Relaxed structures from a DFT study of interstitial Zn in BN (P63/mmc)

They can include metastable forms and reference structures, such as a clean host or a free molecule. Learned potentials proposed many of the starting structures, and made any amorphous part.

A periodic cell (B100N100Zn, charge +1, net moment 1 μB), relaxed in r2SCAN+rVV10:
201
Lattice="12.5026 0 0 6.2513 10.8276 0 0 0 13.0573" pbc="T T T"
Zn 18.74 10.814 0
N 6.252 0.72 1.626
N 5.001 2.885 1.633
N 7.503 2.885 1.627
B 6.252 3.607 1.623
N 11.254 5.048 1.65
N 3.752 5.05 1.641
N 6.251 5.051 1.631
N 8.752 5.05 1.624
B 10.002 5.771 1.636
B 12.504 5.772 1.642
B 15.005 5.772 1.648
N 10.001 7.217 1.645
N 12.504 7.216 1.615
B 11.253 7.938 1.635
B 13.754 7.938 1.642
N 11.252 9.383 1.643
N 13.756 9.383 1.65
B 12.504 10.104 1.636
N 3.75 0.72 1.73
N 8.754 0.72 1.731
B 5.003 1.443 1.653
B 7.501 1.443 1.651
N 2.501 2.884 1.739
N 10.003 2.884 1.73
B 3.753 3.608 1.663
B 8.751 3.607 1.651
B 11.25 3.611 1.745
N 13.754 5.049 1.659
B 5.002 5.77 1.662
B 7.501 5.77 1.651
N 5.003 7.217 1.738
N 7.501 7.217 1.73
N 15.006 7.217 1.657
B 8.755 7.933 1.739
B 10.008 10.104 1.739
B 14.999 10.104 1.745
B 2.514 1.449 1.831
B 9.99 1.449 1.83
N 12.504 2.889 1.844
B 13.757 3.611 1.751
B 6.252 7.922 1.832
B 16.252 7.933 1.751
N 8.756 9.38 1.835
N 16.251 9.38 1.846
N 1.258 0.723 2.005
N 11.247 0.723 2.006
B 12.504 1.466 2.015
N 6.253 9.374 2.006
B 7.524 10.092 2.011
B 17.483 10.091 2.018
B 3.752 0.723 4.945
B 6.251 0.724 4.914
B 8.75 0.724 4.941
N 5 1.445 4.919
N 7.501 1.445 4.915
B 2.5 2.891 4.948
B 5.001 2.889 4.917
B 7.501 2.889 4.911
B 10.001 2.891 4.943
N 3.75 3.611 4.923
N 6.251 3.611 4.905
N 8.751 3.611 4.914
N 11.251 3.613 4.942
N 13.752 3.612 4.943
B 3.75 5.055 4.92
B 6.251 5.055 4.915
B 8.751 5.055 4.913
B 11.251 5.057 4.92
B 13.752 5.056 4.923
N 5.001 5.777 4.92
N 7.502 5.777 4.915
N 10.001 5.777 4.906
N 12.502 5.777 4.909
N 15.002 5.777 4.914
B 4.999 7.22 4.943
B 7.503 7.22 4.941
B 10.003 7.22 4.917
B 12.501 7.221 4.903
B 15.001 7.22 4.919
N 8.753 7.941 4.94
N 11.251 7.943 4.902
N 13.751 7.942 4.905
N 16.252 7.942 4.937
B 11.253 9.386 4.916
B 13.75 9.386 4.918
N 10.002 10.107 4.939
N 12.502 10.108 4.906
N 15.001 10.107 4.94
B 1.252 0.725 4.987
B 11.25 0.725 4.986
N 2.5 1.446 4.965
N 10.001 1.446 4.96
N 12.502 1.446 4.983
B 12.501 2.893 4.964
N 6.251 7.941 4.96
B 6.251 9.384 4.984
B 8.754 9.384 4.963
B 16.249 9.385 4.96
N 7.502 10.107 4.98
N 17.502 10.107 4.979
N 1.252 0.72 8.077
N 3.753 0.721 8.117
N 8.751 0.721 8.117
N 11.252 0.721 8.074
B 2.504 1.442 8.096
B 5.003 1.442 8.139
B 7.5 1.442 8.139
B 9.999 1.444 8.092
B 12.503 1.444 8.071
N 2.502 2.885 8.12
N 10.001 2.886 8.115
N 12.503 2.886 8.096
B 3.752 3.608 8.137
B 8.751 3.608 8.137
B 11.251 3.608 8.114
B 13.754 3.608 8.113
N 3.751 5.051 8.141
N 6.252 5.051 8.146
N 8.753 5.051 8.148
N 11.252 5.051 8.14
N 13.753 5.051 8.136
B 5.002 5.771 8.131
B 7.502 5.771 8.134
B 10.002 5.773 8.142
B 12.502 5.773 8.141
B 15.003 5.772 8.135
N 5.002 7.216 8.111
N 7.502 7.215 8.112
N 10.002 7.217 8.141
N 15.003 7.216 8.131
B 6.252 7.935 8.09
B 8.752 7.937 8.112
B 11.252 7.938 8.144
B 13.752 7.938 8.138
B 16.253 7.937 8.106
N 6.252 9.381 8.072
N 8.753 9.381 8.096
N 11.252 9.382 8.141
N 13.753 9.382 8.137
N 16.253 9.381 8.09
B 7.504 10.102 8.069
B 10.004 10.104 8.115
B 12.503 10.104 8.142
B 15.002 10.104 8.11
B 17.502 10.103 8.068
N 6.252 0.719 8.15
N 5.002 2.885 8.151
N 7.502 2.885 8.153
B 6.252 3.607 8.152
N 12.502 7.217 8.15
B 1.27 0.737 11.046
B 11.23 0.738 11.042
B 6.25 9.361 11.036
N 17.496 10.105 11.045
N 12.501 1.454 11.054
N 7.506 10.105 11.052
N 2.502 1.448 11.219
N 9.998 1.448 11.217
B 12.502 2.905 11.228
N 6.25 7.938 11.204
B 8.764 9.379 11.228
B 16.239 9.378 11.218
B 3.754 0.724 11.316
B 8.745 0.724 11.313
B 2.501 2.895 11.31
B 9.999 2.895 11.315
N 11.252 3.611 11.326
N 13.751 3.611 11.322
B 4.997 7.216 11.299
B 7.503 7.217 11.307
N 8.75 7.944 11.325
N 16.252 7.943 11.311
N 9.999 10.108 11.329
N 15.003 10.107 11.321
B 6.25 0.724 11.419
N 4.998 1.445 11.408
N 7.502 1.445 11.411
B 5 2.89 11.415
B 7.5 2.89 11.419
N 3.748 3.611 11.401
N 6.25 3.612 11.44
N 8.753 3.611 11.41
B 3.748 5.056 11.407
B 6.25 5.055 11.411
B 8.751 5.056 11.418
B 11.252 5.058 11.404
B 13.752 5.058 11.394
N 4.999 5.779 11.393
N 7.5 5.779 11.403
N 10.001 5.777 11.43
N 12.502 5.777 11.424
N 15.001 5.777 11.414
B 10.003 7.22 11.404
B 12.502 7.221 11.432
B 15 7.22 11.389
N 11.251 7.942 11.428
N 13.752 7.942 11.421
B 11.252 9.385 11.406
B 13.75 9.384 11.4
N 12.501 10.108 11.429

A periodic cell (B48N48Zn, charge -1, net moment 1 μB), relaxed in r2SCAN+rVV10 with forces of up to 0.19 eV/Å left:
97
Lattice="3.7508 -6.4965 6.5286 -7.5016 0 6.5286 -5.001 -8.662 0" pbc="T T T"
Zn -2.502 -4.345 0.017
N -6.271 -7.913 1.727
B -3.774 -9.354 1.783
N -3.775 -7.914 1.85
B -5.022 -7.191 1.825
B -1.313 -4.997 1.766
B -1.27 -0.692 1.837
B -2.527 -7.183 1.93
N -5.029 -5.749 1.907
B -0.03 -2.856 1.934
N -2.526 -1.402 1.939
N -0.021 -1.411 1.857
B -3.784 -5.04 2.121
B -2.511 -2.837 2.14
N -2.54 -5.771 2.179
N -3.78 -3.572 2.176
N -1.259 -3.55 2.184
B -7.513 -5.773 4.68
N -2.492 -11.558 4.83
B -8.758 -7.944 4.792
N -7.51 -7.217 4.804
B -6.261 -3.61 4.845
B -3.743 -12.274 4.924
B -2.487 -10.108 4.885
N -8.76 -9.383 4.947
N -1.245 -9.395 4.851
B -1.243 -7.963 4.905
B -6.261 -7.939 4.936
N 0.005 -7.226 4.86
B -0.001 -5.784 4.934
N -6.265 -5.055 4.852
N 1.252 -5.058 4.889
B -5.011 -1.446 4.936
N -4.997 -11.553 5.022
B -7.508 -10.107 5.013
B -5 -10.11 5
N -6.257 -9.384 4.992
N -3.749 -9.389 4.972
B -3.749 -7.945 4.997
N -5.008 -7.222 4.979
N -2.497 -7.231 5.014
B -5.014 -5.777 4.977
B -2.503 -5.786 5.027
N -1.251 -5.061 5.042
B -1.25 -3.616 5.037
N -5.016 -2.889 5.001
N -3.761 -5.058 5.058
B -3.761 -3.613 5.052
N -2.508 -2.89 5.068
N -6.273 -12.244 8.025
B -5.018 -11.522 8.043
N -5.016 -10.077 8.037
N -3.762 -12.244 8.091
B -7.53 -11.517 8.059
N -7.526 -10.072 8.055
B -3.763 -9.358 8.119
B -6.274 -9.349 8.069
N -6.276 -7.905 8.089
N -3.768 -7.914 8.116
B -5.025 -7.187 8.101
N -2.52 -5.751 8.1
N -5.029 -5.743 8.125
N -0.017 -5.749 8.147
B -3.776 -5.025 8.093
B -1.269 -5.026 8.081
N -3.781 -3.582 8.069
B -3.766 -13.687 8.158
B -2.515 -11.525 8.247
N -10.027 -10.074 8.21
N -2.513 -10.08 8.243
B -8.775 -9.346 8.169
B -7.529 -7.175 8.201
B -2.515 -7.196 8.16
B -6.292 -5.026 8.218
B -5.033 -2.858 8.17
N -8.782 -7.905 8.257
N -1.267 -7.92 8.289
B -0.02 -7.188 8.3
N -7.53 -5.743 8.268
N -6.283 -3.576 8.265
B -1.261 -9.365 8.403
B -6.264 -12.294 10.941
N -7.519 -11.582 10.902
N -4.992 -11.56 10.908
N -6.236 -9.362 10.934
B -4.992 -10.092 10.972
N -6.252 -13.729 11.145
N -8.756 -13.723 11.236
B -8.747 -12.277 11.154
N -3.746 -9.384 11.188
B -6.253 -7.951 11.185
B -7.507 -14.442 11.251
B -7.461 -10.141 11.341
B -3.756 -7.942 11.276
N -5.004 -7.221 11.256
B -5.003 -5.78 11.318
N -2.506 -7.221 11.37

A periodic cell (B48N48Zn, charge -1, net moment 1 μB), relaxed in r2SCAN+rVV10 with forces of up to 0.17 eV/Å left:
97
Lattice="3.7508 -6.4965 6.5286 -7.5016 0 6.5286 -5.001 -8.662 0" pbc="T T T"
N 0.019 -1.439 0.993
B -1.235 -0.717 1.221
N -1.251 -3.635 1.254
N -6.223 -7.945 1.43
N -3.719 -7.914 1.357
B -2.481 -2.902 1.384
B -4.964 -7.215 1.463
B -2.476 -7.218 1.486
N -2.475 -5.775 1.518
N -4.975 -5.778 1.621
B -3.723 -5.058 1.575
N -3.725 -3.613 1.57
Zn -4.836 -10.244 3.141
B -6.265 -3.614 4.827
N -8.769 -9.384 4.941
B -8.77 -7.942 4.916
N -0.025 -7.218 4.92
B -7.521 -5.779 4.883
N -6.267 -5.06 4.876
N -5.013 -2.888 4.855
B -5.017 -1.442 4.854
B -1.273 -7.942 5.025
N -7.521 -7.219 4.97
B -5.018 -5.787 4.979
B -2.523 -5.78 5.048
B -0.026 -5.775 5.013
N -3.77 -5.054 4.993
N 1.226 -5.053 5.034
B -3.76 -3.606 4.978
B -7.52 -10.098 5.138
N -1.272 -9.386 5.065
B -6.278 -7.949 5.148
N -5.021 -7.226 5.116
N -2.521 -7.222 5.096
N -1.274 -5.058 5.1
N -2.514 -2.888 5.124
N -2.533 -11.547 5.158
B -5.01 -10.124 5.227
B -3.766 -7.951 5.234
B -1.262 -3.618 5.25
B -3.788 -12.281 5.252
B -2.525 -10.095 5.253
N -6.295 -9.373 5.334
N -5.026 -11.593 5.512
N -3.746 -9.367 5.478
B -7.499 -2.892 7.811
N -9.961 -10.113 7.923
B -11.241 -9.373 7.913
N 1.271 -7.945 7.891
N -6.218 -3.62 7.875
B -8.729 -5.057 7.962
B -6.223 -5.05 8.04
B -4.971 -2.89 7.981
B -8.73 -9.394 8.095
N -8.724 -7.944 8.099
B 0.03 -7.226 8.098
N -7.474 -5.779 8.058
B -3.717 -13.725 8.154
N -7.48 -10.113 8.247
B -1.222 -9.392 8.206
N -1.219 -7.947 8.203
B -7.477 -7.221 8.153
N -4.977 -5.78 8.177
N 0.031 -5.783 8.183
B -3.729 -5.055 8.2
N -3.726 -3.613 8.157
N -6.228 -12.284 8.317
N -3.719 -12.287 8.293
B -7.477 -11.554 8.25
B -4.974 -11.559 8.31
B -2.471 -11.558 8.256
N -4.974 -10.115 8.344
N -2.469 -10.114 8.3
B -6.227 -9.393 8.284
B -3.724 -9.391 8.307
N -6.227 -7.946 8.255
N -3.724 -7.944 8.302
B -4.978 -7.222 8.253
B -2.472 -7.225 8.26
N -2.477 -5.781 8.252
B -1.223 -5.062 8.259
B -5.022 -10.106 11.335
N -3.768 -9.388 11.299
B -3.77 -7.94 11.319
N -5.026 -7.213 11.318
N -2.518 -7.214 11.304
B -7.525 -14.433 11.355
N -8.78 -13.708 11.393
N -6.272 -13.714 11.372
B -6.277 -12.27 11.384
N -5.023 -11.551 11.359
N -7.531 -11.549 11.435
N -6.278 -9.384 11.355
B -6.276 -7.939 11.365
B -5.03 -5.769 11.411
B -8.79 -12.263 11.496
B -7.53 -10.104 11.453

A periodic cell (B48N48Zn, charge +1, net moment 1 μB), relaxed in r2SCAN+rVV10 with forces of up to 0.15 eV/Å left:
97
Lattice="3.7508 -6.4965 6.5286 -7.5016 0 6.5286 -5.001 -8.662 0" pbc="T T T"
B -2.488 -7.234 1.53
N -2.489 -5.789 1.505
B -3.742 -5.066 1.534
B -1.236 -5.067 1.493
N -1.238 -3.62 1.504
B -2.491 -2.898 1.547
B 0.015 -2.899 1.525
B -3.739 -9.397 1.566
N -3.74 -7.954 1.555
B -4.99 -7.232 1.601
N -4.993 -5.788 1.592
N -3.742 -3.62 1.555
N -2.492 -1.454 1.631
N 0.01 -1.456 1.552
B -1.239 -0.733 1.618
N -6.242 -7.953 1.679
N -1.233 -5.072 4.366
B -1.233 -3.591 4.44
B -2.51 -5.806 4.488
B 0.04 -5.807 4.524
N -4.983 -11.555 4.589
N -2.489 -7.231 4.645
N -3.738 -5.066 4.626
N -2.488 -2.894 4.6
B -3.73 -12.279 4.687
B -4.987 -10.11 4.735
B -1.239 -7.958 4.709
N 0.018 -7.235 4.672
N 1.266 -5.068 4.677
B -3.746 -3.619 4.671
N -2.492 -11.56 4.843
B -7.488 -10.112 4.78
B -2.488 -10.115 4.83
N -6.236 -9.397 4.81
N -3.738 -9.394 4.798
N -1.239 -9.391 4.847
B -3.741 -7.953 4.761
N -4.985 -7.229 4.826
B -4.992 -5.789 4.792
N -4.982 -2.903 4.839
N -8.733 -9.401 4.916
B -6.236 -7.952 4.882
N -6.233 -5.066 4.899
B -6.236 -3.623 4.899
B -4.985 -1.459 4.914
B -8.734 -7.956 4.976
N -7.483 -7.233 4.961
B -7.485 -5.788 4.965
Zn -1.335 -4.726 6.492
N -7.484 -5.79 8.044
N -9.989 -10.121 8.142
N -8.738 -7.957 8.089
B -7.486 -7.235 8.089
B -6.234 -5.066 8.1
N -6.234 -3.623 8.091
B -2.487 -11.563 8.213
N -2.49 -10.12 8.197
B -8.74 -9.398 8.17
B -3.736 -9.399 8.248
B -1.239 -9.399 8.173
N -6.235 -7.957 8.155
B -4.986 -7.234 8.205
N -4.984 -5.788 8.204
B -4.987 -2.899 8.183
N -7.489 -10.118 8.291
N -4.988 -10.121 8.315
B -6.237 -9.396 8.261
N -3.736 -7.955 8.254
N -1.238 -7.954 8.283
B 0.016 -7.242 8.325
N -3.737 -3.623 8.343
B -3.727 -13.729 8.374
N -3.739 -12.286 8.355
B -7.501 -11.547 8.449
B -2.49 -7.245 8.367
B -3.75 -5.068 8.378
B -4.975 -11.551 8.457
N -2.496 -5.796 8.527
N 0.021 -5.797 8.508
N -6.239 -12.271 8.616
B -1.233 -5.079 8.644
B -7.487 -10.118 11.449
N -6.237 -9.395 11.447
B -6.234 -7.957 11.355
N -4.988 -7.231 11.405
B -4.985 -5.79 11.37
B -7.49 -14.451 11.515
N -8.742 -13.727 11.476
N -6.236 -13.73 11.529
B -8.743 -12.283 11.461
B -6.238 -12.283 11.532
N -7.492 -11.561 11.507
N -4.986 -11.562 11.521
B -4.985 -10.118 11.488
N -3.734 -9.396 11.471
B -3.735 -7.954 11.467
N -2.484 -7.233 11.495

A periodic cell (B48N48Zn, charge +2), relaxed in HSE06:
97
Lattice="3.7508 -6.4965 6.5286 -7.5016 0 6.5286 -5.001 -8.662 0" pbc="T T T"
N -6.244 -7.948 1.718
N -3.756 -7.946 1.73
B -2.477 -7.211 1.689
N -2.499 -5.779 1.677
B -1.244 -5.059 1.653
B -3.743 -5.05 1.715
N -3.75 -3.614 1.695
N -1.25 -3.612 1.677
B -2.504 -2.9 1.72
B 0.001 -2.916 1.682
N 0 -1.439 1.723
B -3.713 -9.404 1.838
B -4.999 -7.182 1.839
N -5 -5.769 1.763
N -2.51 -1.451 1.78
B -1.286 -0.745 1.852
B -0.015 -5.773 4.849
N 1.24 -5.045 4.777
B -6.244 -3.619 4.846
B -3.758 -12.258 4.855
N -5.002 -11.546 4.901
N -2.5 -11.548 4.887
B -7.499 -10.109 4.927
B -5.001 -10.104 4.932
B -2.501 -10.1 4.92
N -8.754 -9.383 4.901
N -6.252 -9.383 4.923
N -3.751 -9.382 4.921
N -1.25 -9.382 4.923
B -8.741 -7.94 4.864
B -6.25 -7.939 4.928
B -3.751 -7.937 4.939
B -1.257 -7.94 4.916
N -7.501 -7.217 4.896
N -5.001 -7.217 4.924
N -2.501 -7.217 4.928
N 0 -7.217 4.878
B -7.501 -5.774 4.88
B -5 -5.774 4.922
B -2.504 -5.774 4.926
N -6.252 -5.053 4.89
N -3.752 -5.052 4.93
N -1.252 -5.052 4.901
B -3.747 -3.612 4.922
B -1.253 -3.608 4.915
N -5.002 -2.885 4.889
N -2.501 -2.886 4.932
B -4.981 -1.456 4.873
Zn 3.712 -6.527 6.535
N -6.251 -12.274 8.145
N -5 -10.108 8.14
B -6.249 -9.387 8.142
N -6.25 -7.943 8.141
B -5.001 -7.222 8.135
N -7.501 -5.777 8.148
B -3.75 -5.055 8.145
B -3.772 -13.704 8.207
N -3.751 -12.275 8.181
B -7.499 -11.551 8.156
B -5.006 -11.548 8.15
B -2.507 -11.543 8.221
N -7.5 -10.108 8.164
N -2.499 -10.109 8.183
B -8.738 -9.386 8.214
B -3.751 -9.388 8.152
B -1.25 -9.387 8.202
N -8.75 -7.943 8.188
N -3.751 -7.944 8.156
N -1.253 -7.943 8.195
B -7.495 -7.22 8.153
B -2.503 -7.221 8.156
B -0.013 -7.22 8.233
N -5 -5.778 8.154
N -2.501 -5.778 8.161
N 0.001 -5.778 8.189
B -6.25 -5.06 8.151
B -1.254 -5.051 8.157
N -6.252 -3.611 8.179
N -3.75 -3.612 8.168
B -4.995 -2.9 8.209
N -9.993 -10.113 8.282
B -7.468 -14.415 11.242
B -3.75 -7.98 11.219
B -5.037 -5.749 11.223
N -8.753 -13.721 11.348
N -6.243 -13.709 11.322
N -3.751 -9.393 11.297
N -4.994 -7.212 11.34
B -6.249 -12.26 11.369
B -8.753 -12.246 11.391
N -7.503 -11.548 11.404
N -5.002 -11.547 11.388
B -7.507 -10.101 11.421
B -5.009 -10.112 11.355
N -6.253 -9.381 11.393
B -6.275 -7.95 11.378
N -2.509 -7.213 11.355

A periodic cell (B48N48Zn, charge +1, net moment 1 μB), relaxed in HSE06:
97
Lattice="3.7508 -6.4965 6.5286 -7.5016 0 6.5286 -5.001 -8.662 0" pbc="T T T"
Zn -0.026 -0.025 0.008
B -1.249 -5.057 1.696
N -3.749 -3.614 1.698
N -1.25 -3.611 1.746
B -2.488 -7.216 1.823
N -5.001 -5.775 1.84
N -2.501 -5.779 1.752
B -3.748 -5.053 1.764
B -2.502 -2.895 1.757
B 0.001 -2.905 1.813
N -2.503 -1.449 1.83
B -3.726 -9.4 1.998
N -6.257 -7.941 1.991
N -3.745 -7.941 1.994
B -5 -7.197 2.009
N 0.001 -1.454 1.992
B -1.272 -0.738 2.008
N 1.246 -5.049 4.73
B -4.991 -1.449 4.746
B -3.754 -12.267 4.85
B -8.751 -7.939 4.848
N 0.002 -7.216 4.826
B -0.006 -5.773 4.828
B -6.25 -3.612 4.814
N -5.003 -2.884 4.833
N -2.5 -11.551 4.855
B -7.505 -10.107 4.949
B -2.498 -10.105 4.938
N -8.756 -9.382 4.862
N -1.248 -9.383 4.917
B -1.25 -7.94 4.918
N -7.506 -7.216 4.943
B -7.504 -5.772 4.905
N -1.25 -5.053 4.925
N -6.254 -5.049 4.916
B -3.751 -3.608 4.922
B -1.251 -3.61 4.949
N -4.999 -11.55 4.953
B -5.001 -10.106 4.997
N -6.254 -9.384 4.998
N -3.748 -9.385 4.996
B -6.255 -7.939 4.995
B -3.75 -7.939 5.006
N -5.003 -7.216 5.004
N -2.498 -7.218 4.976
B -5.002 -5.771 4.968
B -2.501 -5.774 4.961
N -3.751 -5.05 4.961
N -2.501 -2.886 4.953
N -6.251 -12.274 8.123
B -7.501 -11.55 8.125
N -7.503 -10.107 8.146
N -5.001 -10.111 8.112
B -6.251 -9.386 8.11
B -3.75 -9.389 8.105
N -6.254 -7.942 8.095
N -3.749 -7.944 8.071
N -1.246 -7.944 8.136
B -5.002 -7.221 8.067
B -2.498 -7.221 8.081
N -5.004 -5.775 8.077
N -2.498 -5.776 8.078
B -6.254 -5.055 8.136
B -3.751 -5.054 8.078
B -1.247 -5.054 8.129
N -3.753 -3.61 8.121
N -3.749 -12.276 8.242
B -5.001 -11.552 8.152
N -2.499 -10.111 8.157
B -8.746 -9.386 8.242
B -1.248 -9.388 8.171
N -8.754 -7.943 8.241
B -7.502 -7.22 8.152
B -0.002 -7.222 8.236
N -7.504 -5.776 8.155
N 0.004 -5.779 8.22
N -6.253 -3.609 8.22
B -4.998 -2.893 8.224
B -3.762 -13.71 8.333
B -2.502 -11.549 8.257
N -9.998 -10.111 8.34
B -7.481 -14.422 11.079
N -8.753 -13.706 11.088
B -3.751 -7.964 11.058
N -5.008 -7.219 11.071
N -2.495 -7.219 11.088
B -5.025 -5.758 11.072
N -3.751 -9.386 11.227
B -6.266 -7.945 11.242
N -6.25 -13.711 11.258
B -8.753 -12.256 11.266
B -6.251 -12.265 11.324
N -7.503 -11.548 11.333
B -5.005 -10.107 11.306
N -6.251 -9.381 11.316
N -5.003 -11.546 11.378
B -7.503 -10.103 11.376

A periodic cell (B48N48Zn), relaxed in HSE06:
97
Lattice="3.7508 -6.4965 6.5286 -7.5016 0 6.5286 -5.001 -8.662 0" pbc="T T T"
B -1.252 -5.05 1.721
N -3.746 -3.61 1.694
N -2.502 -5.776 1.789
B -3.749 -5.053 1.788
N -1.248 -3.607 1.794
B -2.498 -2.886 1.782
B -2.5 -7.218 1.887
N -5 -5.774 1.879
B 0.001 -2.888 1.903
N -2.498 -1.442 1.863
B -3.739 -9.391 2.081
N -3.738 -7.933 2.142
B -5.001 -7.205 2.091
B -1.259 -0.728 2.087
N -6.267 -7.929 2.153
N 0.003 -1.465 2.187
N 1.252 -5.052 4.689
B -5 -1.441 4.655
B -3.749 -12.275 4.846
N -2.497 -11.553 4.836
N -8.76 -9.38 4.834
B -8.76 -7.936 4.834
N 0.004 -7.218 4.773
B 0.003 -5.775 4.799
B -6.254 -3.604 4.771
N -5.003 -2.881 4.782
B -2.496 -10.109 4.943
N -1.245 -9.385 4.9
B -1.244 -7.94 4.905
B -7.507 -5.769 4.911
N -1.244 -5.054 4.926
N -6.255 -5.043 4.917
B -3.754 -3.604 4.908
N -4.996 -11.556 4.993
B -7.51 -10.102 4.96
B -5.002 -10.109 5.034
N -3.747 -9.387 5.043
B -6.26 -7.937 5.031
B -3.748 -7.94 5.037
N -7.514 -7.213 4.975
N -5.004 -7.214 5.047
N -2.494 -7.217 4.996
B -5.004 -5.769 4.984
B -2.498 -5.773 4.97
N -3.751 -5.048 4.964
B -1.249 -3.61 4.966
N -2.502 -2.885 4.958
N -6.258 -9.384 5.051
Zn -7.549 -0.108 6.526
N -6.258 -7.938 8.046
N -3.748 -7.94 7.999
B -5.004 -7.214 8.013
B -2.493 -7.216 8.022
N -5.006 -5.766 8.013
N -2.495 -5.769 8.008
B -3.752 -5.045 8.025
N -6.249 -12.269 8.102
B -7.503 -11.545 8.095
B -4.996 -11.55 8.144
N -7.508 -10.101 8.124
N -5 -10.106 8.084
N -2.495 -10.11 8.128
B -6.254 -9.381 8.076
B -3.747 -9.385 8.063
B -1.244 -9.384 8.138
N -1.238 -7.939 8.078
B -7.508 -7.215 8.136
B -1.242 -5.051 8.099
B -6.256 -5.044 8.119
N -3.756 -3.599 8.077
B -8.756 -9.381 8.248
B 0.008 -7.217 8.226
N -7.506 -5.77 8.151
N 0.009 -5.773 8.224
N -6.256 -3.602 8.243
B -5.004 -2.882 8.227
N -3.748 -12.273 8.268
B -2.497 -11.55 8.27
N -8.758 -7.938 8.257
B -3.75 -13.713 8.397
N -10.004 -10.104 8.373
N -8.753 -13.695 10.927
B -3.751 -7.947 10.944
N -5.02 -7.222 10.862
N -2.481 -7.222 10.895
B -7.492 -14.427 10.982
B -5.013 -5.766 10.978
B -6.255 -7.938 11.131
N -6.255 -13.711 11.211
B -8.754 -12.268 11.192
B -5.001 -10.101 11.25
N -6.25 -9.378 11.244
N -3.75 -9.38 11.151
B -6.254 -12.267 11.285
N -7.504 -11.548 11.281
B -7.499 -10.103 11.332
N -5.004 -11.543 11.358

A periodic cell (B48N48Zn, charge -1, net moment 1 μB), relaxed in HSE06:
97
Lattice="3.7508 -6.4965 6.5286 -7.5016 0 6.5286 -5.001 -8.662 0" pbc="T T T"
B -2.499 -7.259 1.611
N -2.504 -5.814 1.598
B -1.252 -5.088 1.568
N -1.254 -3.639 1.59
B 0.001 -2.923 1.593
B -3.746 -9.424 1.664
N -3.743 -7.983 1.706
B -3.756 -5.095 1.694
N -3.75 -3.645 1.716
B -2.501 -2.914 1.716
N 0.006 -1.485 1.702
N -5.001 -5.816 1.813
B -4.994 -7.268 1.878
N -2.501 -1.474 1.88
B -1.233 -0.756 1.905
N -6.208 -7.997 2.079
N 1.3 -5.054 4.277
B -3.724 -12.297 4.53
N 0.006 -7.283 4.475
N -1.278 -5.061 4.507
B 0.014 -5.8 4.626
N -4.986 -11.585 4.693
N -2.484 -11.569 4.697
B -1.233 -7.97 4.661
B -2.493 -5.789 4.704
B -1.253 -3.64 4.674
B -2.488 -10.131 4.789
N -1.239 -9.413 4.782
N -2.486 -7.241 4.766
B -4.987 -10.145 4.857
N -3.739 -9.413 4.858
B -3.73 -7.963 4.883
N -3.745 -5.075 4.872
B -3.741 -3.634 4.91
N -2.492 -2.911 4.874
B -7.488 -10.135 4.979
N -8.741 -9.413 5.048
N -6.233 -9.418 4.984
B -8.741 -7.964 5.034
B -6.235 -7.969 5.005
N -4.983 -7.245 4.978
B -7.49 -5.8 5.019
B -4.989 -5.799 4.965
N -6.239 -5.074 5.006
B -6.245 -3.63 4.977
N -4.993 -2.909 4.977
B -4.994 -1.465 4.997
N -7.487 -7.244 5.056
Zn 0.654 -5.449 6.544
N -7.504 -5.815 8.041
N -6.248 -3.645 8.046
N -9.996 -10.148 8.119
B -8.744 -9.428 8.117
N -8.75 -7.984 8.092
N -6.244 -7.984 8.086
B -7.499 -7.259 8.077
B -4.995 -7.26 8.099
N -4.994 -5.817 8.058
B -6.251 -5.093 8.061
N -3.742 -3.655 8.148
B -4.994 -2.929 8.095
B -7.487 -11.602 8.233
N -7.494 -10.156 8.163
B -6.246 -9.426 8.172
N -3.747 -7.984 8.181
B -3.744 -5.1 8.169
N -4.999 -10.143 8.28
N -2.496 -10.143 8.314
B -3.746 -9.426 8.259
B -1.249 -9.422 8.307
B -2.501 -7.263 8.303
N -2.504 -5.821 8.333
N -6.243 -12.321 8.411
B -2.505 -11.585 8.44
N -1.253 -7.983 8.392
B -3.749 -13.756 8.475
B -4.986 -11.582 8.457
B -1.258 -5.11 8.546
N -3.744 -12.273 8.625
B -0.013 -7.257 8.565
N -0.038 -5.837 8.81
B -4.979 -5.781 11.065
B -6.251 -7.973 11.159
N -4.996 -7.231 11.202
N -8.733 -13.734 11.278
B -8.739 -12.292 11.31
N -6.24 -9.411 11.339
B -7.494 -14.456 11.446
N -7.493 -11.573 11.436
B -7.492 -10.131 11.361
B -4.994 -10.128 11.448
B -3.754 -7.954 11.383
B -6.243 -12.293 11.52
N -4.993 -11.57 11.536
N -3.745 -9.4 11.457
N -2.497 -7.239 11.468
N -6.246 -13.736 11.562
